Relaxed structures: Ni

The crystal structure of Ni was changed from fcc to bcc or hcp. The composition was held, and the atoms and the lattice relaxed within each structure's symmetry.

Ni (Im-3m), spin-polarized, unstable to distortion according to a learned potential, relaxed in r2SCAN+rVV10 (VASP):
{"group": "Im-3m", "cell": {"a": 2.758}, "sites": [["Ni", "2a", 0, 0, 0]]}
